Relaxed structures: NiGa2Al

One point defect at a time was put into NiGa2Al: Al vacancy; Al-on-Ni antisite. The perfect cell has 24 atoms. Its lattice was held, and the atoms relaxed.

NiGa2Al (P21/m), relaxed in PBEsol:
{"group": "P2_1/m", "cell": {"a": 3.53, "b": 7.547, "c": 4.651, "beta": 112.18}, "sites": [["Al", "2e", 0.0634, 0.25, 0.1255], ["Ga", "4f", 0.3581, 0.045, 0.7168], ["Ni", "2e", 0.2236, 0.75, 0.4481]]}

A neutral Al vacancy in NiGa2Al (P21/m), 24-atom cell, relaxed in PBEsol:
23
Lattice="-5.3734 0 -4.2193 -5.214 0 4.3922 0 7.5474 0" pbc="T T T"
Al -5.407 1.887 -3.686
Ni -5.486 5.661 -2.359
Ni -3.566 1.887 -1.924
Ni -7.093 1.887 -1.818
Ga -5.327 0.309 -1.187
Ga -1.782 0.31 -1.246
Ga -5.327 3.464 -1.187
Ga -1.782 3.463 -1.246
Ga -8.845 0.375 -0.991
Ga -8.845 3.398 -0.991
Al -6.948 5.661 -0.396
Al -7.004 1.887 0.648
Al -3.519 1.887 0.56
Ga -1.892 4.13 1.215
Ga -1.892 7.191 1.215
Ga -5.12 4.131 1.268
Ga -5.12 7.19 1.268
Ga -8.799 4.252 1.434
Ga -8.799 7.069 1.434
Ni -6.879 5.661 1.972
Ni -3.489 5.661 2.237
Ni -5.25 1.887 2.458
Al -5.347 5.661 3.883

A neutral Al-on-Ni antisite in NiGa2Al (P21/m), 24-atom cell, relaxed in PBEsol:
24
Lattice="-5.3734 0 -4.2193 -5.214 0 4.3922 0 7.5474 0" pbc="T T T"
Al -5.362 1.887 -3.681
Al -5.335 5.661 -2.292
Ni -3.556 1.887 -1.861
Ni -7.1 1.887 -1.804
Ga -1.752 0.357 -1.191
Ga -1.752 3.416 -1.191
Ga -8.882 0.357 -1.074
Ga -5.316 0.405 -1.104
Ga -8.882 3.417 -1.074
Ga -5.316 3.369 -1.104
Al -3.32 5.661 -0.4
Al -7.288 5.661 -0.337
Al -3.535 1.887 0.612
Al -7.027 1.887 0.669
Ga -1.823 4.005 1.243
Ga -1.823 7.316 1.243
Ga -5.271 4.148 1.263
Ga -5.271 7.173 1.263
Ga -8.717 4.002 1.356
Ga -8.717 7.319 1.356
Ni -3.466 5.661 1.993
Ni -7.053 5.661 2.05
Ni -5.249 1.887 2.446
Al -5.233 5.661 3.691
